Relaxed structures: Al21SiP11As9

A second Si atom was put on P sites at different distances from the first, in Si-doped Al7P4As3. All runs used one cell of 42 atoms, in which the atoms and the lattice relaxed.

Al21SiP11As9 (P3), relaxed in r2SCAN:
{"group": "P3", "cell": {"a": 10.443, "c": 9.631}, "sites": [["Al", "1a", 0, 0, 0.1391], ["Al", "1b", "1/3", "2/3", 0.8013], ["Al", "1c", "2/3", "1/3", 0.468], ["Al", "3d", 0.042, 0.8039, 0.8089], ["Al", "3d", 0.0992, 0.6244, 0.474], ["Al", "3d", 0.1472, 0.4334, 0.1466], ["Al", "3d", 0.2333, 0.0471, 0.4824], ["Al", "3d", 0.4329, 0.2926, 0.1414], ["Al", "3d", 0.4786, 0.1017, 0.8142], ["As", "3d", 0.1427, 0.4292, 0.8923], ["As", "3d", 0.2408, 0.0496, 0.2272], ["As", "3d", 0.4767, 0.0942, 0.5596], ["P", "1b", "1/3", "2/3", 0.5541], ["P", "1c", "2/3", "1/3", 0.2214], ["P", "3d", 0.048, 0.809, 0.5593], ["P", "3d", 0.0961, 0.6191, 0.2269], ["P", "3d", 0.432, 0.2896, 0.8942], ["Si", "1a", 0, 0, 0.8856]]}

Al21SiP11As9 (P3), relaxed in PBEsol:
{"group": "P3", "cell": {"a": 10.431, "c": 9.615}, "sites": [["Al", "1a", 0, 0, 0.8617], ["Al", "1b", "1/3", "2/3", 0.5325], ["Al", "1c", "2/3", "1/3", 0.1992], ["Al", "3d", 0.0471, 0.2331, 0.5172], ["Al", "3d", 0.1022, 0.4786, 0.1855], ["Al", "3d", 0.1401, 0.7071, 0.8586], ["Al", "3d", 0.238, 0.1963, 0.1912], ["Al", "3d", 0.4334, 0.1473, 0.8532], ["Al", "3d", 0.4746, 0.3753, 0.5261], ["As", "3d", 0.0498, 0.2408, 0.7727], ["As", "3d", 0.0941, 0.4768, 0.4404], ["As", "3d", 0.429, 0.1426, 0.1078], ["P", "1b", "1/3", "2/3", 0.7792], ["P", "1c", "2/3", "1/3", 0.4463], ["P", "3d", 0.142, 0.71, 0.1057], ["P", "3d", 0.2392, 0.1911, 0.4405], ["P", "3d", 0.477, 0.381, 0.7731], ["Si", "1a", 0, 0, 0.1148]]}

Al21Si2P10As9 (P1), close pair, relaxed in r2SCAN:
42
Lattice="-0.1962 -0.0369 9.5552 10.4727 -0.0056 -0.2127 -5.2413 9.091 0.0716" pbc="T T T"
Al 5.021 9.041 0.985
Al 5.992 5.144 1.208
Al 6.589 1.287 1.311
Al 2.925 2.644 1.263
Al -0.775 3.914 1.388
Al 2.13 6.464 1.426
Al -1.491 7.752 1.447
As 2.114 0.417 1.971
As 8.903 1.716 1.956
P 5.151 3.04 2.013
As 4.454 6.892 2.028
P 1.437 4.316 2.123
P -2.256 5.609 2.166
P 0.739 8.224 2.276
Al 9.01 1.755 4.421
Al 5.17 3.012 4.375
Al 2.105 0.411 4.456
Al 1.443 4.341 4.476
Al -2.238 5.654 4.528
Al 4.556 6.926 4.491
Al 0.792 8.188 4.714
As 4.405 0.842 5.236
P 0.766 2.228 5.236
As 7.427 3.481 5.158
As 3.708 4.757 5.247
P -0.025 6.032 5.306
P -3.684 7.321 5.332
Si 3.274 8.715 5.553
Al 0.592 2.153 7.587
Al 7.239 3.385 7.599
Al 4.215 0.894 7.679
Al 3.606 4.695 7.68
Al -0.237 5.995 7.661
Al -3.943 7.222 7.694
Al 2.466 8.617 7.901
Si 4.917 9.007 7.893
P 5.821 5.112 8.392
P 6.392 1.32 8.49
P 2.765 2.604 8.451
As -0.952 3.831 8.509
As 1.993 6.363 8.548
As -1.692 7.759 8.547

Al21Si2P10As9 (P1), close pair, relaxed in PBEsol:
42
Lattice="-0.2128 -0.0406 9.5246 10.4521 -0.0081 -0.2307 -5.2332 9.0817 0.0771" pbc="T T T"
Al 4.986 9.023 0.901
Al 5.975 5.135 1.198
Al 6.566 1.281 1.306
Al 2.909 2.637 1.254
Al -0.781 3.906 1.389
Al 2.115 6.459 1.432
Al -1.484 7.749 1.461
As 2.085 0.409 1.939
As 8.886 1.699 1.926
P 5.132 3.037 1.993
As 4.444 6.892 2.005
P 1.429 4.308 2.112
P -2.254 5.604 2.158
P 0.74 8.218 2.293
Al 5.155 3.005 4.349
Al 2.089 0.407 4.422
Al 8.993 1.747 4.39
Al 1.438 4.34 4.459
Al -2.228 5.654 4.513
Al 4.551 6.927 4.467
Al 0.83 8.187 4.732
As 7.413 3.478 5.12
As 4.394 0.832 5.2
P 0.768 2.226 5.211
As 3.703 4.758 5.218
P -0.018 6.032 5.284
P -3.67 7.316 5.324
Si 3.296 8.711 5.571
Al 4.172 0.891 7.639
Al 0.566 2.143 7.554
Al 7.204 3.367 7.557
Al 3.584 4.684 7.648
Al -0.266 5.982 7.63
Al -3.957 7.202 7.679
Si 4.86 8.98 7.79
Al 2.409 8.597 7.894
P 2.732 2.6 8.415
P 5.795 5.095 8.355
P 6.341 1.322 8.458
As -0.971 3.816 8.482
As 1.963 6.335 8.525
As -1.708 7.749 8.529

Al21Si2P10As9 (P1), middle pair, relaxed in r2SCAN:
42
Lattice="0.0061 0.0299 9.6557 10.4749 -0.0294 0.0066 -5.2629 9.0685 0.0248" pbc="T T T"
Al 0.032 0.066 1.333
Al 6.684 1.265 1.373
Al 3.043 2.63 1.367
Al -0.783 3.955 1.436
Al 5.999 5.143 1.383
Al 2.174 6.517 1.433
Al -1.496 7.721 1.439
P 5.266 3.008 2.15
As 2.283 0.434 2.207
As 8.951 1.705 2.213
Si 1.493 4.29 2.2
P -2.288 5.624 2.21
As 4.475 6.897 2.203
P 0.706 8.21 2.213
Al 5.226 3.019 4.527
Al 1.425 4.311 4.648
Al -2.252 5.671 4.59
Al 0.759 8.163 4.592
Al 2.207 0.428 4.661
Al 8.996 1.676 4.67
Al 4.492 6.95 4.67
As 4.506 0.848 5.401
P 0.738 2.145 5.436
As 7.475 3.45 5.418
As 3.723 4.744 5.43
P -0.029 6.054 5.39
P -3.75 7.339 5.414
P 2.953 8.617 5.414
Al 0.813 2.186 7.849
Al -0.015 6.07 7.768
Al -3.778 7.313 7.806
Al 2.941 8.709 7.806
Al 4.499 0.919 7.85
Al 7.417 3.421 7.868
Al 3.797 4.731 7.888
P 6.702 1.291 8.644
P 3.027 2.611 8.626
As -0.766 3.901 8.622
As 2.24 6.479 8.632
As -1.51 7.785 8.645
Si 5.204 9.025 8.588
P 6.005 5.153 8.658

Al21Si2P10As9 (P1), middle pair, relaxed in PBEsol:
42
Lattice="-0.0015 0.0256 9.6383 10.4625 -0.0299 -0.0016 -5.2571 9.0572 0.0248" pbc="T T T"
Al 0.029 0.062 1.324
Al 6.674 1.262 1.366
Al 3.039 2.627 1.358
Al -0.782 3.949 1.437
Al 5.988 5.139 1.375
Al 2.165 6.504 1.429
Al -1.495 7.707 1.438
P 5.259 3.005 2.134
As 2.28 0.433 2.2
As 8.939 1.7 2.203
Si 1.494 4.285 2.191
P -2.289 5.613 2.206
As 4.467 6.892 2.195
P 0.702 8.2 2.205
Al 5.213 3.014 4.508
Al 1.412 4.298 4.632
Al -2.253 5.664 4.581
Al 0.757 8.147 4.578
Al 2.196 0.427 4.654
Al 8.983 1.671 4.659
Al 4.481 6.94 4.658
As 4.499 0.843 5.385
P 0.732 2.142 5.428
As 7.46 3.445 5.401
As 3.709 4.735 5.413
P -0.033 6.043 5.374
P -3.75 7.327 5.404
P 2.946 8.604 5.401
Al -0.02 6.059 7.749
Al 4.487 0.919 7.833
Al 0.808 2.174 7.833
Al -3.782 7.299 7.791
Al 2.929 8.696 7.787
Al 7.401 3.41 7.851
Al 3.79 4.722 7.871
P 6.687 1.284 8.625
P 3.017 2.607 8.606
As -0.769 3.891 8.606
P 5.995 5.143 8.637
As 2.235 6.47 8.61
As -1.515 7.774 8.627
Si 5.194 9.012 8.559

Al21Si2P10As9 (P3), far pair, relaxed in r2SCAN:
{"group": "P3", "cell": {"a": 10.445, "c": 9.692}, "sites": [["Al", "1a", 0, 0, 0.1399], ["Al", "1b", "1/3", "2/3", 0.8042], ["Al", "1c", "2/3", "1/3", 0.4665], ["Al", "3d", 0.0414, 0.8035, 0.8065], ["Al", "3d", 0.0958, 0.6238, 0.4709], ["Al", "3d", 0.1467, 0.4324, 0.1487], ["Al", "3d", 0.2328, 0.0454, 0.4824], ["Al", "3d", 0.4324, 0.291, 0.1399], ["Al", "3d", 0.4796, 0.1007, 0.8132], ["As", "3d", 0.1418, 0.4267, 0.8954], ["As", "3d", 0.2406, 0.0499, 0.2293], ["As", "3d", 0.477, 0.0955, 0.56], ["P", "1c", "2/3", "1/3", 0.2208], ["P", "3d", 0.0462, 0.8086, 0.5599], ["P", "3d", 0.094, 0.6183, 0.2245], ["P", "3d", 0.4313, 0.2878, 0.8938], ["Si", "1a", 0, 0, 0.8894], ["Si", "1b", "1/3", "2/3", 0.5556]]}

Al21Si2P10As9 (P3), far pair, relaxed in PBEsol:
{"group": "P3", "cell": {"a": 10.431, "c": 9.677}, "sites": [["Al", "1a", 0, 0, 0.8609], ["Al", "1b", "1/3", "2/3", 0.1962], ["Al", "1c", "2/3", "1/3", 0.534], ["Al", "3d", 0.0412, 0.2379, 0.1936], ["Al", "3d", 0.096, 0.472, 0.5293], ["Al", "3d", 0.1469, 0.7144, 0.851], ["Al", "3d", 0.2324, 0.1872, 0.517], ["Al", "3d", 0.4325, 0.1414, 0.8602], ["Al", "3d", 0.4797, 0.3787, 0.1866], ["As", "3d", 0.1419, 0.7152, 0.1045], ["As", "3d", 0.2406, 0.1905, 0.7703], ["As", "3d", 0.477, 0.3817, 0.4399], ["P", "1c", "2/3", "1/3", 0.7798], ["P", "3d", 0.046, 0.2378, 0.44], ["P", "3d", 0.0938, 0.4757, 0.7755], ["P", "3d", 0.4312, 0.1434, 0.1062], ["Si", "1a", 0, 0, 0.1114], ["Si", "1b", "1/3", "2/3", 0.445]]}
